Relaxed structures: Cs2NaInBr6

In Cs2NaInBr6, every In atom was replaced by Al, Sc or Ga. Each began in the structure of Cs2NaInBr6, and the atoms and the lattice relaxed within its symmetry.

Cs2NaInBr6 (Fm-3m), relaxed in r2SCAN+D3(BJ)-ATM (our DFT code):
{"group": "Fm-3m", "cell": {"a": 11.098}, "sites": [["Br", "24e", 0, 0, 0.2587], ["Cs", "8c", 0.25, 0.25, 0.25], ["In", "4b", 0, 0, 0.5], ["Na", "4a", 0, 0, 0]]}

Cs2NaAlBr6 (Fm-3m), relaxed in r2SCAN+D3(BJ)-ATM (our DFT code):
{"group": "Fm-3m", "cell": {"a": 10.825}, "sites": [["Al", "4b", 0, 0, 0.5], ["Br", "24e", 0, 0, 0.2678], ["Cs", "8c", 0.25, 0.25, 0.25], ["Na", "4a", 0, 0, 0]]}

Cs2NaAlBr6 (Fm-3m), relaxed in TM (VASP):
{"group": "Fm-3m", "cell": {"a": 10.761}, "sites": [["Al", "4b", 0, 0, 0.5], ["Br", "24e", 0, 0, 0.2672], ["Cs", "8c", 0.25, 0.25, 0.25], ["Na", "4a", 0, 0, 0]]}

Cs2NaAlBr6 (Fm-3m), relaxed in HSE06 (VASP):
{"group": "Fm-3m", "cell": {"a": 10.977}, "sites": [["Al", "4b", 0, 0, 0.5], ["Br", "24e", 0, 0, 0.2709], ["Cs", "8c", 0.25, 0.25, 0.25], ["Na", "4a", 0, 0, 0]]}

Cs2NaScBr6 (Fm-3m), relaxed in r2SCAN (our DFT code):
{"group": "Fm-3m", "cell": {"a": 11.103}, "sites": [["Br", "24e", 0, 0, 0.2613], ["Cs", "8c", 0.25, 0.25, 0.25], ["Na", "4a", 0, 0, 0], ["Sc", "4b", 0, 0, 0.5]]}

Cs2NaScBr6 (Fm-3m), relaxed in r2SCAN+D3(BJ)-ATM (our DFT code):
{"group": "Fm-3m", "cell": {"a": 11.026}, "sites": [["Br", "24e", 0, 0, 0.2603], ["Cs", "8c", 0.25, 0.25, 0.25], ["Na", "4a", 0, 0, 0], ["Sc", "4b", 0, 0, 0.5]]}

Cs2NaScBr6 (Fm-3m), relaxed in TM (VASP):
{"group": "Fm-3m", "cell": {"a": 10.965}, "sites": [["Br", "24e", 0, 0, 0.2592], ["Cs", "8c", 0.25, 0.25, 0.25], ["Na", "4a", 0, 0, 0], ["Sc", "4b", 0, 0, 0.5]]}

Cs2NaGaBr6 (Fm-3m), relaxed in r2SCAN (our DFT code):
{"group": "Fm-3m", "cell": {"a": 10.957}, "sites": [["Br", "24e", 0, 0, 0.2669], ["Cs", "8c", 0.25, 0.25, 0.25], ["Ga", "4b", 0, 0, 0.5], ["Na", "4a", 0, 0, 0]]}

Cs2NaGaBr6 (Fm-3m), relaxed in r2SCAN+D3(BJ)-ATM (our DFT code):
{"group": "Fm-3m", "cell": {"a": 10.879}, "sites": [["Br", "24e", 0, 0, 0.2659], ["Cs", "8c", 0.25, 0.25, 0.25], ["Ga", "4b", 0, 0, 0.5], ["Na", "4a", 0, 0, 0]]}

Cs2NaGaBr6 (Fm-3m), relaxed in TM (VASP):
{"group": "Fm-3m", "cell": {"a": 10.822}, "sites": [["Br", "24e", 0, 0, 0.2651], ["Cs", "8c", 0.25, 0.25, 0.25], ["Ga", "4b", 0, 0, 0.5], ["Na", "4a", 0, 0, 0]]}

Cs2NaGaBr6 (Fm-3m), held on the lattice of Cs2NaInBr6, relaxed in r2SCAN (our DFT code):
{"group": "Fm-3m", "cell": {"a": 11.175}, "sites": [["Br", "24e", 0, 0, 0.2698], ["Cs", "8c", 0.25, 0.25, 0.25], ["Ga", "4b", 0, 0, 0.5], ["Na", "4a", 0, 0, 0]]}

Cs2NaGaBr6 (Fm-3m), held on the lattice of Cs2NaInBr6, relaxed in r2SCAN+D3(BJ)-ATM (our DFT code):
{"group": "Fm-3m", "cell": {"a": 11.098}, "sites": [["Br", "24e", 0, 0, 0.2687], ["Cs", "8c", 0.25, 0.25, 0.25], ["Ga", "4b", 0, 0, 0.5], ["Na", "4a", 0, 0, 0]]}

Cs2NaGaBr6 (Fm-3m), held on the lattice of Cs2NaInBr6, relaxed in TM (VASP):
{"group": "Fm-3m", "cell": {"a": 11.028}, "sites": [["Br", "24e", 0, 0, 0.2677], ["Cs", "8c", 0.25, 0.25, 0.25], ["Ga", "4b", 0, 0, 0.5], ["Na", "4a", 0, 0, 0]]}
